Orthorhombic LaCoInGaBi from first principles

This crystal was built from LaCoIn2Bi (P4/mmm) by making a 1 + 1 superlattice of In and Ga (100) planes.

How was it computed?
The geometry is from r2SCAN (our DFT code, 500 eV cutoff) under symmetry constraints. Values from the hybrid HSE06 (our DFT code), PBEsol (our DFT code) and the machine-learned potential PET-OMat-S follow a separate relaxation.

Computing times, on virtual CPUs of a shared AMD EPYC server
Method | k-points | One run
r2SCAN (our DFT code) | 8×8×8 | 65 s on 1 CPU
r2SCAN (GPAW) | 8×8×8 | not given
PBEsol (our DFT code) | 8×8×8 | 45 s on 1 CPU
MVS (VASP) | 8×8×8 | not given
r2SCAN (our DFT code, second run) | 8×8×8 | 42 s on 1 CPU
HSEsol (our DFT code) | 8×8×8 | 88 s on 8 CPUs
HSE06 (our DFT code) | 8×8×8 | 48 s on 8 CPUs
PET-OMat-S | n/a | under 1 s on 1 CPU
PBEsol+DMFT (w2dynamics) | 8×8×8 | not given
One run is the wall time to compute the 5-atom cell from scratch, at fixed geometry with those k-points, plus any analysis of its bands, orbitals and charges, which differs between methods. DMFT's k-points and times are for primitive cells, which can have fewer atoms, and one run covers its bands and all the iterations of its loop.

The properties listed below are for a state with no moment on Co. HSE06 tends to make a metal's bands too wide and its moments too large, so a GGA is often nearer to measurement. The density of states is a broadened average over interpolated bands, and can be 20% or more from the value at the Fermi level itself.

What does the calculation predict?
Property | r2SCAN | HSE06 | PBEsol | PET-OMat-S
Formation energy (eV/atom) | −0.404 | −0.354 | −0.423 | −0.398
Volume per atom (Å³) | 24.06 | 23.92 | 23.30 | 24.66
Bulk modulus (GPa) | 70 | 70 | 74 | 61
Density of states within 0.4 eV of E_F (states/eV per atom) | 0.58 | 0.41 | 0.61 | n/a
Shear modulus (GPa) | 31 | 31 | 33 | 26
Debye temperature from elasticity (K) | 223 | 223 | 231 | 208

It has no band gap in r2SCAN. It has none in HSEsol or HSE06 either. Local-orbital vdW-DF in the program SIESTA disagrees on the volume per atom, giving 26.49 Å³. Dynamical mean-field theory (PBEsol+DMFT in w2dynamics; U = 7.3 eV and J = 0.88 eV on Co d; no 4f states) describes the paramagnet at 600 K. Such results depend on U and J. The paramagnet is a Fermi liquid. It has a mass enhancement of 1.1 and no large unscreened d moment.

What is known of its stability?
At 0 K, PBEsol finds no imaginary vibration at the zone centre.

Where are the atoms?
data_LaCoInGaBi
_symmetry_space_group_name_H-M 'Pmmm'
_symmetry_Int_Tables_number 47
_cell_length_a 4.644
_cell_length_b 5.086
_cell_length_c 5.094
_cell_angle_alpha 90
_cell_angle_beta 90
_cell_angle_gamma 90
loop_
_atom_site_label
_atom_site_fract_x
_atom_site_fract_y
_atom_site_fract_z
Co1 0 0 0.5
Ga1 0.5 0 0.5
In1 0 0.5 0.5
La1 0 0 0
Bi1 0.5 0.5 0